Relaxed structures: Fe3Ni

The amount of Pt in Fe3Ni was varied, by putting it in place of one Ni atom in cells of 32 and 16 atoms. In each cell the atoms and the lattice relaxed.

Fe3Ni (Pm-3n), spin-polarized, relaxed in r2SCAN (VASP):
{"group": "Pm-3n", "cell": {"a": 4.535}, "sites": [["Fe", "6c", 0, 0.5, 0.25], ["Ni", "2a", 0, 0, 0]]}

Fe3Ni (Pm-3n), spin-polarized, relaxed in PBEsol (VASP):
{"group": "Pm-3n", "cell": {"a": 4.469}, "sites": [["Fe", "6c", 0, 0.5, 0.25], ["Ni", "2a", 0, 0, 0]]}

Fe3Ni (Pm-3n), spin-polarized, relaxed in SOGGA (VASP):
{"group": "Pm-3n", "cell": {"a": 4.457}, "sites": [["Fe", "6c", 0, 0.5, 0.25], ["Ni", "2a", 0, 0, 0]]}

Pt substituting for Ni in Fe3Ni (Pm-3n), 12.5% Pt, spin-polarized, relaxed in r2SCAN (VASP):
{"group": "Im-3", "cell": {"a": 9.119}, "sites": [["Fe", "24g", 0, 0.1261, 0.2559], ["Fe", "24g", 0, 0.3751, 0.25], ["Ni", "6b", 0, 0, 0.5], ["Ni", "8c", 0.25, 0.25, 0.25], ["Pt", "2a", 0, 0, 0]]}

Pt substituting for Ni in Fe3Ni (Pm-3n), 12.5% Pt, spin-polarized, relaxed in PBEsol (VASP):
{"group": "Im-3", "cell": {"a": 8.981}, "sites": [["Fe", "24g", 0, 0.1261, 0.257], ["Fe", "24g", 0, 0.375, 0.249], ["Ni", "6b", 0, 0, 0.5], ["Ni", "8c", 0.25, 0.25, 0.25], ["Pt", "2a", 0, 0, 0]]}

Pt substituting for Ni in Fe3Ni (Pm-3n), 12.5% Pt, spin-polarized, relaxed in SOGGA (VASP):
{"group": "Im-3", "cell": {"a": 8.957}, "sites": [["Fe", "24g", 0, 0.126, 0.2568], ["Fe", "24g", 0, 0.375, 0.2491], ["Ni", "6b", 0, 0, 0.5], ["Ni", "8c", 0.25, 0.25, 0.25], ["Pt", "2a", 0, 0, 0]]}

Pt substituting for Ni in Fe3Ni (Pm-3n), 25% Pt, spin-polarized, relaxed in r2SCAN (VASP):
{"group": "Fm-3", "cell": {"a": 9.167}, "sites": [["Fe", "48h", 0, 0.126, 0.2551], ["Ni", "4b", 0, 0, 0.5], ["Ni", "8c", 0.25, 0.25, 0.25], ["Pt", "4a", 0, 0, 0]]}

Pt substituting for Ni in Fe3Ni (Pm-3n), 25% Pt, spin-polarized, relaxed in PBEsol (VASP):
{"group": "Fm-3", "cell": {"a": 9.032}, "sites": [["Fe", "48h", 0, 0.1261, 0.2564], ["Ni", "4b", 0, 0, 0.5], ["Ni", "8c", 0.25, 0.25, 0.25], ["Pt", "4a", 0, 0, 0]]}

Pt substituting for Ni in Fe3Ni (Pm-3n), 25% Pt, spin-polarized, relaxed in SOGGA (VASP):
{"group": "Fm-3", "cell": {"a": 9.008}, "sites": [["Fe", "48h", 0, 0.1261, 0.2562], ["Ni", "4b", 0, 0, 0.5], ["Ni", "8c", 0.25, 0.25, 0.25], ["Pt", "4a", 0, 0, 0]]}
